Relaxed structures: PuO2

In PuO2, one O atom in 16 was replaced by N, F or Cl. All runs used one cell of 24 atoms, in which the atoms and the lattice relaxed.

F substituting for O in PuO2 (Fm-3m), 1 in 16, spin-polarized, relaxed in PBEsol:
{"group": "F-43m", "cell": {"a": 10.683}, "sites": [["F", "4a", 0, 0, 0], ["O", "4b", 0, 0, 0.5], ["O", "4c", 0.25, 0.25, 0.25], ["O", "4d", 0.25, 0.25, 0.75], ["O", "24f", 0, 0, 0.2464], ["O", "24g", 0.0019, 0.25, 0.25], ["Pu", "16e", 0.1249, 0.1249, 0.6249], ["Pu", "16e", 0.1285, 0.1285, 0.1285]]}
